Relaxed structures: In3PAs2

In In3PAs2, every In atom was replaced by Al or Ga. Each began in the structure of In3PAs2, and the atoms and the lattice relaxed within its symmetry.

In3PAs2 (I-4m2), relaxed in PBE+D3(BJ) (GPAW):
{"group": "I-4m2", "cell": {"a": 4.268, "c": 18.058}, "sites": [["As", "4e", 0, 0, 0.3353], ["In", "2c", 0, 0.5, 0.25], ["In", "4f", 0, 0.5, 0.5794], ["P", "2a", 0, 0, 0]]}

Ga3PAs2 (I-4m2), relaxed in PBE+D3(BJ) (GPAW):
{"group": "I-4m2", "cell": {"a": 3.984, "c": 16.856}, "sites": [["As", "4e", 0, 0, 0.3353], ["Ga", "2c", 0, 0.5, 0.25], ["Ga", "4f", 0, 0.5, 0.5795], ["P", "2a", 0, 0, 0]]}

Ga3PAs2 (I-4m2), held on the lattice of In3PAs2, relaxed in PBE+D3(BJ) (GPAW):
{"group": "I-4m2", "cell": {"a": 4.268, "c": 18.058}, "sites": [["As", "4e", 0, 0, 0.3353], ["Ga", "2c", 0, 0.5, 0.25], ["Ga", "4f", 0, 0.5, 0.5797], ["P", "2a", 0, 0, 0]]}
